Relaxed structures: Zr2Ti5N7

The amount of W in Zr2Ti5N7 was varied, by putting it in place of one Ti atom (site 3 of 3) in cells of 28 and 14 atoms. In each cell the atoms and the lattice relaxed.

Zr2Ti5N7 (I4/mmm), relaxed in r2SCAN:
{"group": "I4/mmm", "cell": {"a": 3.086, "c": 30.384}, "sites": [["N", "2b", 0, 0, 0.5], ["N", "4e", 0, 0, 0.0687], ["N", "4e", 0, 0, 0.2114], ["N", "4e", 0, 0, 0.3625], ["Ti", "2a", 0, 0, 0], ["Ti", "4e", 0, 0, 0.1365], ["Ti", "4e", 0, 0, 0.4311], ["Zr", "4e", 0, 0, 0.29]]}

Zr2Ti5N7 (I4/mmm), relaxed in PBEsol:
{"group": "I4/mmm", "cell": {"a": 3.065, "c": 30.154}, "sites": [["N", "2b", 0, 0, 0.5], ["N", "4e", 0, 0, 0.0689], ["N", "4e", 0, 0, 0.2111], ["N", "4e", 0, 0, 0.3624], ["Ti", "2a", 0, 0, 0], ["Ti", "4e", 0, 0, 0.1371], ["Ti", "4e", 0, 0, 0.4311], ["Zr", "4e", 0, 0, 0.2895]]}

Zr2Ti5N7 (I4/mmm), relaxed in r2SCAN+SOC:
{"group": "I4/mmm", "cell": {"a": 3.086, "c": 30.386}, "sites": [["N", "2b", 0, 0, 0.5], ["N", "4e", 0, 0, 0.0687], ["N", "4e", 0, 0, 0.2114], ["N", "4e", 0, 0, 0.3625], ["Ti", "2a", 0, 0, 0], ["Ti", "4e", 0, 0, 0.1365], ["Ti", "4e", 0, 0, 0.4311], ["Zr", "4e", 0, 0, 0.2901]]}

Zr2Ti5N7 (I4/mmm), relaxed in HSE06:
{"group": "I4/mmm", "cell": {"a": 3.068, "c": 30.208}, "sites": [["N", "2b", 0, 0, 0.5], ["N", "4e", 0, 0, 0.0686], ["N", "4e", 0, 0, 0.2113], ["N", "4e", 0, 0, 0.3626], ["Ti", "2a", 0, 0, 0], ["Ti", "4e", 0, 0, 0.1365], ["Ti", "4e", 0, 0, 0.431], ["Zr", "4e", 0, 0, 0.2901]]}

Zr2Ti5N7 (I4/mmm), relaxed in HISS:
{"group": "I4/mmm", "cell": {"a": 3.06, "c": 30.128}, "sites": [["N", "2b", 0, 0, 0.5], ["N", "4e", 0, 0, 0.0683], ["N", "4e", 0, 0, 0.2115], ["N", "4e", 0, 0, 0.3628], ["Ti", "2a", 0, 0, 0], ["Ti", "4e", 0, 0, 0.1362], ["Ti", "4e", 0, 0, 0.4309], ["Zr", "4e", 0, 0, 0.2904]]}

W substituting for Ti (site 3 of 3) in Zr2Ti5N7 (I4/mmm), 10% W, relaxed in r2SCAN:
28
Lattice="3.1061 3.1061 0 3.0795 -3.0795 0 -1.553 -1.553 -15.1701" pbc="T T T"
N 1.532 -1.549 -13.091
Ti -0.051 -0.053 -13.118
Ti 3.092 0.011 -13.077
N 1.537 1.536 -13.066
Ti 1.532 -1.549 -11.035
N -0.007 -0.009 -11.009
N 3.085 0.004 -11.001
Ti 1.552 1.551 -11.027
N 1.532 -1.549 -8.759
Zr -0.007 -0.008 -8.792
Zr 3.085 0.004 -8.809
N 1.546 1.544 -8.778
Zr 1.532 -1.549 -6.371
N -0.007 -0.009 -6.402
N 3.085 0.004 -6.421
Zr 1.546 1.545 -6.388
N 1.532 -1.549 -4.179
Ti -0.001 -0.002 -4.153
N 1.546 1.544 -4.171
Ti 3.085 0.004 -4.145
Ti 1.539 -1.542 -2.103
N -0.016 -0.017 -2.114
N 3.085 0.004 -2.089
Ti 1.502 1.5 -2.062
Ti 3.045 -0.036 -0.005
W 0.14 0.139 -0.005
N 4.624 1.543 -0.005
N 1.679 1.677 -0.005

W substituting for Ti (site 3 of 3) in Zr2Ti5N7 (I4/mmm), 10% W, relaxed in PBEsol:
28
Lattice="3.0834 3.0834 0 3.0595 -3.0595 0 -1.5417 -1.5417 -15.0605" pbc="T T T"
N 1.523 -1.538 -12.989
Ti -0.046 -0.048 -13.007
Ti 3.071 0.01 -12.981
N 1.525 1.524 -12.969
Ti 1.523 -1.538 -10.939
N -0.006 -0.007 -10.922
N 3.064 0.003 -10.916
Ti 1.541 1.54 -10.934
N 1.523 -1.538 -8.702
Zr -0.006 -0.007 -8.718
Zr 3.065 0.004 -8.729
N 1.536 1.534 -8.715
N -0.006 -0.008 -6.355
N 3.065 0.004 -6.369
Zr 1.536 1.534 -6.352
Zr 1.523 -1.538 -6.341
N 1.522 -1.539 -4.154
Ti -0.001 -0.002 -4.136
Ti 3.065 0.004 -4.131
N 1.536 1.534 -4.148
Ti 1.53 -1.531 -2.089
N -0.017 -0.018 -2.102
N 3.064 0.003 -2.082
Ti 1.496 1.494 -2.064
Ti 3.025 -0.036 -0.005
W 0.127 0.125 -0.005
N 4.588 1.527 -0.005
N 1.658 1.657 -0.005

W substituting for Ti (site 3 of 3) in Zr2Ti5N7 (I4/mmm), 10% W, relaxed in r2SCAN+SOC:
28
Lattice="3.1061 3.1061 0 3.0798 -3.0798 0 -1.553 -1.553 -15.171" pbc="T T T"
N 1.532 -1.549 -13.092
Ti -0.05 -0.052 -13.117
Ti 3.092 0.011 -13.077
N 1.537 1.536 -13.068
Ti 1.533 -1.549 -11.036
N -0.007 -0.008 -11.009
N 3.085 0.004 -11.002
Ti 1.552 1.551 -11.027
N 1.532 -1.549 -8.759
Zr -0.007 -0.008 -8.793
Zr 3.085 0.004 -8.81
N 1.546 1.544 -8.778
Zr 1.532 -1.549 -6.371
N -0.007 -0.009 -6.403
N 3.085 0.004 -6.421
Zr 1.546 1.545 -6.388
N 1.532 -1.549 -4.179
Ti -0.001 -0.002 -4.154
N 1.546 1.545 -4.172
Ti 3.086 0.004 -4.145
Ti 1.539 -1.542 -2.104
N -0.016 -0.017 -2.113
N 3.085 0.004 -2.089
Ti 1.503 1.501 -2.064
Ti 3.045 -0.037 -0.005
W 0.139 0.137 -0.005
N 4.623 1.542 -0.005
N 1.678 1.676 -0.005

W substituting for Ti (site 3 of 3) in Zr2Ti5N7 (I4/mmm), 10% W, relaxed in HSE06:
28
Lattice="3.0893 3.0893 0 3.0621 -3.0621 0 -1.5447 -1.5447 -15.0842" pbc="T T T"
Ti -0.054 -0.056 -13.061
N 1.523 -1.541 -13.021
Ti 3.074 0.011 -12.991
N 1.529 1.528 -12.983
Ti 1.523 -1.541 -10.976
N -0.008 -0.009 -10.953
Ti 1.542 1.54 -10.954
N 3.067 0.003 -10.941
Zr 3.067 0.003 -8.769
N 1.522 -1.541 -8.706
Zr -0.008 -0.009 -8.727
N 1.536 1.535 -8.736
N -0.008 -0.01 -6.358
N 3.067 0.003 -6.389
Zr 1.537 1.535 -6.367
Zr 1.522 -1.541 -6.325
N 1.522 -1.541 -4.153
Ti -0.003 -0.004 -4.14
Ti 3.068 0.004 -4.118
N 1.537 1.535 -4.141
Ti 1.53 -1.534 -2.103
N -0.016 -0.017 -2.111
N 3.068 0.004 -2.073
Ti 1.49 1.489 -2.033
Ti 3.029 -0.035 -0.005
W 0.149 0.147 -0.005
N 4.603 1.54 -0.005
N 1.68 1.679 -0.005

W substituting for Ti (site 3 of 3) in Zr2Ti5N7 (I4/mmm), 10% W, relaxed in HISS:
28
Lattice="3.0805 3.0805 0 3.0534 -3.0534 0 -1.5403 -1.5403 -15.0524" pbc="T T T"
Ti -0.055 -0.057 -13.058
N 1.519 -1.536 -13.003
N 1.527 1.526 -12.955
Ti 3.064 0.009 -12.945
Ti 1.518 -1.537 -10.967
N -0.009 -0.01 -10.936
N 3.057 0.002 -10.921
Ti 1.535 1.533 -10.932
Zr 3.057 0.002 -8.769
N 1.517 -1.538 -8.68
Zr -0.009 -0.011 -8.699
N 1.531 1.529 -8.721
N 3.057 0.002 -6.383
Zr 1.531 1.53 -6.363
Zr 1.517 -1.538 -6.293
N -0.009 -0.011 -6.341
N 1.517 -1.538 -4.142
Ti -0.006 -0.007 -4.131
Ti 3.058 0.003 -4.095
N 1.531 1.53 -4.126
Ti 1.524 -1.531 -2.117
N -0.013 -0.015 -2.107
N 3.059 0.004 -2.059
Ti 1.485 1.484 -2.004
Ti 3.02 -0.035 -0.005
W 0.157 0.156 -0.005
N 4.596 1.541 -0.005
N 1.683 1.681 -0.005

W substituting for Ti (site 3 of 3) in Zr2Ti5N7 (I4/mmm), 20% W, relaxed in r2SCAN:
14
Lattice="0 -3.0907 0 -3.0907 0 0 1.5453 -1.5453 -15.2326" pbc="T T T"
Ti 0 -3.091 -13.106
N -1.545 -1.545 -13.104
N 0 -3.091 -11.032
Ti -1.545 -1.545 -11.047
Zr 0 -3.091 -8.826
N -1.545 -1.545 -8.794
N 0 -3.091 -6.439
Zr -1.545 -1.545 -6.407
Ti 0 -3.091 -4.185
N -1.545 -1.545 -4.201
N 0 -3.091 -2.128
Ti -1.545 -1.545 -2.126
N -1.545 -1.545 0
W 0 0 0

W substituting for Ti (site 3 of 3) in Zr2Ti5N7 (I4/mmm), 20% W, relaxed in PBEsol:
14
Lattice="0 -3.0706 0 -3.0706 0 0 1.5353 -1.5353 -15.1149" pbc="T T T"
Ti 0 -3.071 -12.998
N -1.535 -1.535 -12.998
N 0 -3.071 -10.94
Ti -1.535 -1.535 -10.947
Zr 0 -3.071 -8.742
N -1.535 -1.535 -8.731
N 0 -3.071 -6.384
Zr -1.535 -1.535 -6.373
Ti 0 -3.071 -4.167
N -1.535 -1.535 -4.175
N 0 -3.071 -2.117
Ti -1.535 -1.535 -2.117
N -1.535 -1.535 0
W 0 0 0

W substituting for Ti (site 3 of 3) in Zr2Ti5N7 (I4/mmm), 20% W, relaxed in r2SCAN+SOC:
14
Lattice="0 -3.0913 0 -3.0913 0 0 1.5457 -1.5457 -15.2311" pbc="T T T"
Ti 0 -3.091 -13.105
N -1.546 -1.546 -13.104
N 0 -3.091 -11.031
Ti -1.546 -1.546 -11.046
Zr 0 -3.091 -8.825
N -1.546 -1.546 -8.792
N 0 -3.091 -6.439
Zr -1.546 -1.546 -6.406
Ti 0 -3.091 -4.185
N -1.546 -1.546 -4.2
N 0 -3.091 -2.127
Ti -1.546 -1.546 -2.126
N -1.546 -1.546 0
W 0 0 0

W substituting for Ti (site 3 of 3) in Zr2Ti5N7 (I4/mmm), 20% W, relaxed in HSE06:
14
Lattice="0 -3.0712 0 -3.0712 0 0 1.5356 -1.5356 -15.1575" pbc="T T T"
Ti 0 -3.071 -13.052
N -1.536 -1.536 -13.029
N 0 -3.071 -10.985
Ti -1.536 -1.536 -10.985
Zr 0 -3.071 -8.783
N -1.536 -1.536 -8.748
N 0 -3.071 -6.41
Zr -1.536 -1.536 -6.374
Ti 0 -3.071 -4.172
N -1.536 -1.536 -4.172
N 0 -3.071 -2.129
Ti -1.536 -1.536 -2.106
N -1.536 -1.536 0
W 0 0 0

W substituting for Ti (site 3 of 3) in Zr2Ti5N7 (I4/mmm), 20% W, relaxed in HISS:
14
Lattice="0 -3.0616 0 -3.0616 0 0 1.5308 -1.5308 -15.1298" pbc="T T T"
Ti 0 -3.062 -13.033
N -1.531 -1.531 -13.003
N 0 -3.062 -10.972
Ti -1.531 -1.531 -10.967
Zr 0 -3.062 -8.775
N -1.531 -1.531 -8.725
N 0 -3.062 -6.404
Zr -1.531 -1.531 -6.354
Ti 0 -3.062 -4.163
N -1.531 -1.531 -4.157
N 0 -3.062 -2.127
Ti -1.531 -1.531 -2.097
N -1.531 -1.531 0
W 0 0 0
